Orthorhombic YPt2Au3 from first principles

The starting structure is a calculated one, made by putting other elements into a structure from the Materials Project or the Crystallography Open Database and relaxing it with the learned potential PET-OMat.

How was it computed?
We optimised the atoms and lattice with plane-wave r2SCAN in our DFT code, keeping the symmetry. For comparison we relaxed it with PBEsol (our DFT code).

Computing times, on virtual CPUs of a shared Intel Xeon server
Method | k-points | One run
r2SCAN (our DFT code) | 10×10×10 | 3.7 min on 2 CPUs
PBEsol (our DFT code) | 10×10×10 | 4.1 min on 1 CPU
MS1 (VASP) | 10×10×10 | not given
r2SCAN+SOC (our DFT code) | 10×10×10 | 2.4 min on 6 CPUs
HISS (our DFT code) | 8×8×8 | 2.7 min on 8 CPUs
HSE06 (our DFT code) | 8×8×8 | 2.7 min on 8 CPUs
One run is the wall time to compute the 6-atom cell from scratch, at fixed geometry with those k-points, plus any analysis of its bands, orbitals and charges, which differs between methods.

The plasma energy is the unscreened one, from the bands' slopes on the Fermi surface, which was sampled on a fine grid of its own, and not on the k-mesh. It is not the plasmon's energy, which is shifted by transitions between bands. Among metals that have been measured, Drude fits to optical data mostly come within 10% of such values for simple and noble metals. They are up to about 40% lower for transition metals and their compounds, and lower still for strongly correlated ones. The mean over directions is a root mean square. Spin-orbit coupling can matter with Au and Pt: in tests on metals with 5d elements, it lowered the plasma energy by 5% typically and 17% at most. The product ρλ of resistivity and mean free path follows from the Fermi surface alone, which was sampled on a fine grid of its own, and not on the k-mesh. It assumes one mean free path λ for all electrons, and gives neither ρ nor λ by itself. The smaller it is, the less resistivity a thin film's or wire's surfaces add. As a guide to real films it is rough: among metals that have been measured, fits to resistivity against thickness match it for some, and are larger for most, at times tenfold. The mean over directions is a harmonic one. Spin-orbit coupling can matter with Au and Pt: in tests on W and Pt, it raised ρλ by 10 to 25%.

What does the calculation predict?
Property | r2SCAN | PBEsol
Formation energy (eV/atom) | −0.655 | −0.595
Volume per atom (Å³) | 18.57 | 18.11
Drude plasma energy (mean over directions), in eV | 3.40 | 3.46
Resistivity times mean free path, ρλ (mean over directions), in 10⁻¹⁶ Ω m² | 24.6 | 22.7

It has no band gap in r2SCAN. It has none in HISS or HSE06 either.

What is known of its stability?
At 0 K, PBEsol finds an imaginary vibration in a supercell of 48 atoms, which may only come from too few k-points.

Where are the atoms?
The crystal is orthorhombic (Imm2). Its primitive cell in JSON:
{"lattice_angstrom": [[-2.6925, 2.7295, 3.7903], [2.6925, -2.7295, 3.7903], [2.6925, 2.7295, -3.7903]], "species": ["Y", "Pt", "Pt", "Au", "Au", "Au"], "fractional": [[0.0006, 0.0006, 0.0], [0.8844, 0.6351, 0.2493], [0.3858, 0.6351, 0.7507], [0.7614, 0.2614, 0.5], [0.3861, 0.1368, 0.7508], [0.3861, 0.6353, 0.2492]]}